Relaxed structures: CdHg3Te4

Shear strain was applied to CdHg3Te4 between [001] and [110]. The strain is the decrease of the right angle between them, in hundredths of a radian. Only the atoms relaxed in the strained cells.

CdHg3Te4 (I-42m), relaxed in LDA (VASP):
{"group": "I-42m", "cell": {"a": 6.446, "c": 12.895}, "sites": [["Cd", "2b", 0, 0, 0.5], ["Hg", "2a", 0, 0, 0], ["Hg", "4d", 0, 0.5, 0.25], ["Te", "8i", 0.2493, 0.2493, 0.6247]]}

CdHg3Te4 (I-42m), relaxed in optPBE-vdW (VASP):
{"group": "I-42m", "cell": {"a": 6.677, "c": 13.361}, "sites": [["Cd", "2b", 0, 0, 0.5], ["Hg", "2a", 0, 0, 0], ["Hg", "4d", 0, 0.5, 0.25], ["Te", "8i", 0.2489, 0.2489, 0.6245]]}

CdHg3Te4 (I-42m), relaxed in PBEsol+D3(BJ) (SIESTA):
{"group": "I-42m", "cell": {"a": 6.449, "c": 12.926}, "sites": [["Cd", "2b", 0, 0, 0.5], ["Hg", "2a", 0, 0, 0], ["Hg", "4d", 0, 0.5, 0.25], ["Te", "8i", 0.2496, 0.2496, 0.6248]]}

CdHg3Te4 (I-42m), +2.25% shear strain between [001] and [110], relaxed in r2SCAN (our DFT code):
{"group": "Cm", "cell": {"a": 9.29, "b": 9.289, "c": 7.962, "beta": 124.39}, "sites": [["Cd", "2a", 0.0016, 0.5, 0.9998], ["Hg", "2a", 0.0019, 0, 0.0001], ["Hg", "4b", 0.0016, 0.25, 0.5], ["Te", "2a", 0.3728, 0.5, 0.2497], ["Te", "2a", 0.3736, 0, 0.2495], ["Te", "4b", 0.3735, 0.2496, 0.7505]]}

CdHg3Te4 (I-42m), +2.25% shear strain between [001] and [110], relaxed in PBEsol (our DFT code):
{"group": "Cm", "cell": {"a": 9.199, "b": 9.198, "c": 7.883, "beta": 124.39}, "sites": [["Cd", "2a", 0.0017, 0.5, 0.9998], ["Hg", "2a", 0.0019, 0, 0.0001], ["Hg", "4b", 0.0015, 0.2501, 0.5], ["Te", "2a", 0.3729, 0.5, 0.2497], ["Te", "2a", 0.3736, 0, 0.2494], ["Te", "4b", 0.3734, 0.2496, 0.7505]]}

CdHg3Te4 (I-42m), +2.25% shear strain between [001] and [110], relaxed in PBEsol+D3(BJ) (SIESTA):
{"group": "Cm", "cell": {"a": 9.122, "b": 9.122, "c": 7.826, "beta": 124.35}, "sites": [["Cd", "2a", 0.0027, 0.5, 0.9999], ["Hg", "2a", 0.0018, 0, 0], ["Hg", "4b", 0.0014, 0.2506, 0.4999], ["Te", "2a", 0.3733, 0, 0.2487], ["Te", "2a", 0.3734, 0.5, 0.2506], ["Te", "4b", 0.373, 0.2496, 0.7505]]}

CdHg3Te4 (I-42m), +4.5% shear strain between [001] and [110], relaxed in r2SCAN (our DFT code):
{"group": "Cm", "cell": {"a": 9.292, "b": 9.289, "c": 7.876, "beta": 123.53}, "sites": [["Cd", "2a", 0.003, 0.5, 0.9994], ["Hg", "2a", 0.0037, 0, 0.0003], ["Hg", "4b", 0.0032, 0.25, 0.4999], ["Te", "2a", 0.3713, 0.5, 0.2498], ["Te", "2a", 0.3721, 0, 0.2494], ["Te", "4b", 0.3718, 0.2497, 0.7506]]}

CdHg3Te4 (I-42m), +4.5% shear strain between [001] and [110], relaxed in PBEsol (our DFT code):
{"group": "Cm", "cell": {"a": 9.2, "b": 9.198, "c": 7.799, "beta": 123.53}, "sites": [["Cd", "2a", 0.0033, 0.5, 0.9995], ["Hg", "2a", 0.0038, 0, 0.0003], ["Hg", "4b", 0.003, 0.2501, 0.5], ["Te", "2a", 0.3715, 0.5, 0.2499], ["Te", "2a", 0.3721, 0, 0.2492], ["Te", "4b", 0.3716, 0.2497, 0.7505]]}

CdHg3Te4 (I-42m), +4.5% shear strain between [001] and [110], relaxed in PBEsol+D3(BJ) (SIESTA):
{"group": "Cm", "cell": {"a": 9.124, "b": 9.122, "c": 7.742, "beta": 123.48}, "sites": [["Cd", "2a", 0.0057, 0.5, 0.0001], ["Hg", "2a", 0.003, 0, 0.9994], ["Hg", "4b", 0.0028, 0.2515, 0.4998], ["Te", "2a", 0.3711, 0, 0.2474], ["Te", "2a", 0.3727, 0.5, 0.2521], ["Te", "4b", 0.3709, 0.2494, 0.7507]]}

CdHg3Te4 (I-42m), +6.75% shear strain between [001] and [110], relaxed in r2SCAN (our DFT code):
{"group": "Cm", "cell": {"a": 9.295, "b": 9.289, "c": 7.791, "beta": 122.65}, "sites": [["Cd", "2a", 0.0044, 0.5, 0.9991], ["Hg", "2a", 0.0055, 0, 0.0002], ["Hg", "4b", 0.0048, 0.2499, 0.4998], ["Te", "2a", 0.3697, 0.5, 0.2501], ["Te", "2a", 0.3706, 0, 0.2496], ["Te", "4b", 0.3701, 0.2497, 0.7508]]}

CdHg3Te4 (I-42m), +6.75% shear strain between [001] and [110], relaxed in PBEsol (our DFT code):
{"group": "Cm", "cell": {"a": 9.203, "b": 9.198, "c": 7.715, "beta": 122.66}, "sites": [["Cd", "2a", 0.0049, 0.5, 0.9991], ["Hg", "2a", 0.0055, 0, 0.0001], ["Hg", "4b", 0.0046, 0.2502, 0.4998], ["Te", "2a", 0.3701, 0.5, 0.2504], ["Te", "2a", 0.3706, 0, 0.2491], ["Te", "4b", 0.3699, 0.2497, 0.7508]]}

CdHg3Te4 (I-42m), +6.75% shear strain between [001] and [110], relaxed in LDA (VASP):
{"group": "Cm", "cell": {"a": 9.12, "b": 9.115, "c": 7.644, "beta": 122.66}, "sites": [["Cd", "2a", 0.0049, 0.5, 0.9992], ["Hg", "2a", 0.0054, 0, 0], ["Hg", "4b", 0.0049, 0.2502, 0.4998], ["Te", "2a", 0.3694, 0.5, 0.2502], ["Te", "2a", 0.3705, 0, 0.249], ["Te", "4b", 0.37, 0.2494, 0.751]]}

CdHg3Te4 (I-42m), +6.75% shear strain between [001] and [110], relaxed in optPBE-vdW (VASP):
{"group": "Cm", "cell": {"a": 9.448, "b": 9.442, "c": 7.921, "beta": 122.65}, "sites": [["Cd", "2a", 0.0045, 0.5, 0.9991], ["Hg", "2a", 0.0055, 0, 0.0002], ["Hg", "4b", 0.0045, 0.2499, 0.4998], ["Te", "2a", 0.3689, 0.5, 0.2495], ["Te", "2a", 0.3712, 0, 0.249], ["Te", "4b", 0.3704, 0.2491, 0.7514]]}

CdHg3Te4 (I-42m), +6.75% shear strain between [001] and [110], relaxed in PBEsol+D3(BJ) (SIESTA):
{"group": "Cm", "cell": {"a": 9.127, "b": 9.122, "c": 7.659, "beta": 122.61}, "sites": [["Cd", "2a", 0.0083, 0.5, 0.9996], ["Hg", "2a", 0.0053, 0, 0.9991], ["Hg", "4b", 0.0039, 0.2518, 0.4998], ["Te", "2a", 0.3699, 0, 0.247], ["Te", "2a", 0.3717, 0.5, 0.2526], ["Te", "4b", 0.3685, 0.2494, 0.751]]}
